Relaxed structures: Co3Ag2Cu

In Co3Ag2Cu, every Co atom was replaced by Mn, Ni or Ir. Each began in the structure of Co3Ag2Cu, and the atoms and the lattice relaxed within its symmetry.

Ir3Ag2Cu (P3m1), held on the lattice of Co3Ag2Cu, relaxed in PBE (VASP):
{"group": "P3m1", "cell": {"a": 2.672, "c": 26.215}, "sites": [["Ag", "1b", "1/3", "2/3", 0.5434], ["Ag", "1c", "2/3", "1/3", 0.128], ["Ag", "1c", "2/3", "1/3", 0.2857], ["Ag", "1c", "2/3", "1/3", 0.9524], ["Cu", "1b", "1/3", "2/3", 0.2068], ["Cu", "1b", "1/3", "2/3", 0.8734], ["Ir", "1b", "1/3", "2/3", 0.0403], ["Ir", "1b", "1/3", "2/3", 0.3742], ["Ir", "1b", "1/3", "2/3", 0.7133], ["Ir", "1c", "2/3", "1/3", 0.4551], ["Ir", "1c", "2/3", "1/3", 0.6315], ["Ir", "1c", "2/3", "1/3", 0.7957]]}
